Relaxed structures: NbTi2Te6

In NbTi2Te6, a fraction x of the Te atoms was replaced by Se. Every composition used one cell of 9 atoms with 6 of these sites, and the atoms and the lattice relaxed.

NbTi2Te6 (C2/m), relaxed in r2SCAN+rVV10:
{"group": "C2/m", "cell": {"a": 17.6, "b": 3.733, "c": 8.18, "beta": 110.35}, "sites": [["Nb", "2a", 0, 0, 0], ["Te", "4i", 0, 0.5, 0.2555], ["Te", "4i", 0.1671, 0, 0.5816], ["Te", "4i", 0.1683, 0, 0.084], ["Ti", "4i", 0.166, 0.5, 0.3312]]}

NbTi2Te5Se (Cm), relaxed in rVV10:
{"group": "Cm", "cell": {"a": 17.447, "b": 3.732, "c": 8.194, "beta": 109.95}, "sites": [["Nb", "2a", 0.4962, 0.5, 0.9976], ["Se", "2a", 0.336, 0.5, 0.8982], ["Te", "2a", 0.0033, 0.5, 0.7423], ["Te", "2a", 0.1656, 0, 0.5882], ["Te", "2a", 0.1697, 0, 0.0829], ["Te", "2a", 0.3342, 0.5, 0.4197], ["Te", "2a", 0.4948, 0, 0.2562], ["Ti", "2a", 0.1648, 0.5, 0.3336], ["Ti", "2a", 0.3354, 0, 0.6812]]}

NbTi2Te2Se4 (C2/m), relaxed in rVV10:
{"group": "C2/m", "cell": {"a": 16.924, "b": 3.615, "c": 7.802, "beta": 108.94}, "sites": [["Nb", "2a", 0, 0, 0], ["Se", "4i", 0.0003, 0.5, 0.2467], ["Se", "4i", 0.1642, 0, 0.087], ["Te", "4i", 0.1641, 0, 0.5962], ["Ti", "4i", 0.1603, 0.5, 0.3174]]}

NbTi2TeSe5 (Cm), relaxed in rVV10:
{"group": "Cm", "cell": {"a": 16.762, "b": 3.578, "c": 7.673, "beta": 108.96}, "sites": [["Nb", "2a", 0.499, 0.5, 0.9977], ["Se", "2a", 0.0025, 0.5, 0.2519], ["Se", "2a", 0.1659, 0, 0.0835], ["Se", "2a", 0.3298, 0.5, 0.42], ["Se", "2a", 0.3354, 0.5, 0.9136], ["Se", "2a", 0.4991, 0, 0.7448], ["Te", "2a", 0.1632, 0, 0.6004], ["Ti", "2a", 0.1668, 0.5, 0.3202], ["Ti", "2a", 0.3384, 0, 0.6679]]}

NbTi2Se6 (C2/m), relaxed in r2SCAN+rVV10:
{"group": "C2/m", "cell": {"a": 16.251, "b": 3.519, "c": 7.512, "beta": 108.48}, "sites": [["Nb", "2a", 0, 0, 0], ["Se", "4i", 0.0014, 0.5, 0.255], ["Se", "4i", 0.1673, 0, 0.0864], ["Se", "4i", 0.1681, 0, 0.5793], ["Ti", "4i", 0.1676, 0.5, 0.334]]}

NbTi2Se6 (C2/m), relaxed in rVV10:
{"group": "C2/m", "cell": {"a": 16.349, "b": 3.552, "c": 7.553, "beta": 108.17}, "sites": [["Nb", "2a", 0, 0, 0], ["Se", "4i", 0.0005, 0.5, 0.2577], ["Se", "4i", 0.1672, 0, 0.5816], ["Se", "4i", 0.1683, 0, 0.0844], ["Ti", "4i", 0.1675, 0.5, 0.3337]]}
